Relaxed structures: ZrSiC2

The amount of Sc in strained ZrSiC2 was varied, by putting it in place of one Zr atom in cells of 32 and 16 atoms. In each cell the atoms and the lattice normal to the strained plane relaxed.

ZrSiC2 (P63mc), under +1% of biaxial strain in the (0001) plane (on the ordered crystal's own axes), relaxed in PBEsol (VASP):
{"group": "P6_3mc", "cell": {"a": 3.319, "c": 11.175}, "sites": [["C", "2a", 0, 0, 0.017], ["C", "2b", "1/3", "2/3", 0.2363], ["Si", "2a", 0, 0, 0.1867], ["Zr", "2b", "1/3", "2/3", 0.436]]}

Sc substituting for Zr in ZrSiC2 (P63mc), under +1% of biaxial strain in the (0001) plane (on the ordered crystal's own axes), 12.5% Sc, spin-polarized, relaxed in PBEsol (VASP):
{"group": "P3m1", "cell": {"a": 6.637, "c": 11.168}, "sites": [["C", "1a", 0, 0, 0.7359], ["C", "1b", "1/3", "2/3", 0.2377], ["C", "1c", "2/3", "1/3", 0.0183], ["C", "1c", "2/3", "1/3", 0.5166], ["C", "3d", 0.1663, 0.3327, 0.5171], ["C", "3d", 0.169, 0.3381, 0.0176], ["C", "3d", 0.333, 0.1665, 0.2363], ["C", "3d", 0.5001, 0.0002, 0.7351], ["Sc", "1a", 0, 0, 0.9379], ["Si", "1c", "2/3", "1/3", 0.1871], ["Si", "1c", "2/3", "1/3", 0.6865], ["Si", "3d", 0.1652, 0.3304, 0.6873], ["Si", "3d", 0.1671, 0.3341, 0.1857], ["Zr", "1b", "1/3", "2/3", 0.4363], ["Zr", "3d", 0.0009, 0.5005, 0.9362], ["Zr", "3d", 0.3331, 0.1666, 0.4352]]}

Sc substituting for Zr in ZrSiC2 (P63mc), under +1% of biaxial strain in the (0001) plane (on the ordered crystal's own axes), 25% Sc, spin-polarized, relaxed in PBEsol (VASP):
16
Lattice="-1.6594 2.8741 0 -1.6594 -2.8741 0 0 0 22.3946" pbc="T T T"
C 0 0 0.192
Si 0 0 2.092
C -1.659 -0.958 2.64
Zr -1.659 -0.958 4.878
C 0 0 5.777
Si 0 0 7.682
C -1.659 0.958 8.204
Sc -1.659 0.958 10.445
C 0 0 11.422
Si 0 0 13.289
C -1.659 -0.958 13.867
Zr -1.659 -0.958 16.086
C 0 0 17.001
Si 0 0 18.897
C -1.659 0.958 19.45
Zr -1.659 0.958 21.682
